Relaxed structures: MgAg6Al

In MgAg6Al, every Mg atom was replaced by Li or In. Each began in the structure of MgAg6Al, and the atoms and the lattice relaxed within its symmetry.

MgAg6Al (P4/mmm), relaxed in PBEsol (VASP):
{"group": "P4/mmm", "cell": {"a": 5.701, "c": 4.076}, "sites": [["Ag", "2f", 0, 0.5, 0], ["Ag", "4k", 0.2529, 0.2529, 0.5], ["Al", "1c", 0.5, 0.5, 0], ["Mg", "1a", 0, 0, 0]]}

MgAg6Al (P4/mmm), relaxed in WC (GPAW):
{"group": "P4/mmm", "cell": {"a": 5.713, "c": 4.089}, "sites": [["Ag", "2f", 0, 0.5, 0], ["Ag", "4k", 0.2528, 0.2528, 0.5], ["Al", "1c", 0.5, 0.5, 0], ["Mg", "1a", 0, 0, 0]]}

MgAg6Al (P4/mmm), relaxed in GAM (VASP):
{"group": "P4/mmm", "cell": {"a": 5.971, "c": 4.13}, "sites": [["Ag", "2f", 0, 0.5, 0], ["Ag", "4k", 0.2548, 0.2548, 0.5], ["Al", "1c", 0.5, 0.5, 0], ["Mg", "1a", 0, 0, 0]]}

LiAg6Al (P4/mmm), relaxed in r2SCAN (VASP):
{"group": "P4/mmm", "cell": {"a": 5.615, "c": 4.207}, "sites": [["Ag", "2f", 0, 0.5, 0], ["Ag", "4k", 0.2505, 0.2505, 0.5], ["Al", "1c", 0.5, 0.5, 0], ["Li", "1a", 0, 0, 0]]}

InAg6Al (P4/mmm), relaxed in PBEsol (VASP):
{"group": "P4/mmm", "cell": {"a": 5.967, "c": 3.817}, "sites": [["Ag", "2f", 0, 0.5, 0], ["Ag", "4k", 0.2594, 0.2594, 0.5], ["Al", "1c", 0.5, 0.5, 0], ["In", "1a", 0, 0, 0]]}

InAg6Al (P4/mmm), relaxed in WC (GPAW):
{"group": "P4/mmm", "cell": {"a": 5.984, "c": 3.822}, "sites": [["Ag", "2f", 0, 0.5, 0], ["Ag", "4k", 0.2593, 0.2593, 0.5], ["Al", "1c", 0.5, 0.5, 0], ["In", "1a", 0, 0, 0]]}

InAg6Al (P4/mmm), relaxed in GAM (VASP):
{"group": "P4/mmm", "cell": {"a": 6.201, "c": 3.921}, "sites": [["Ag", "2f", 0, 0.5, 0], ["Ag", "4k", 0.2603, 0.2603, 0.5], ["Al", "1c", 0.5, 0.5, 0], ["In", "1a", 0, 0, 0]]}

InAg6Al (P4/mmm), relaxed in r2SCAN (VASP):
{"group": "P4/mmm", "cell": {"a": 6.08, "c": 3.795}, "sites": [["Ag", "2f", 0, 0.5, 0], ["Ag", "4k", 0.2607, 0.2607, 0.5], ["Al", "1c", 0.5, 0.5, 0], ["In", "1a", 0, 0, 0]]}
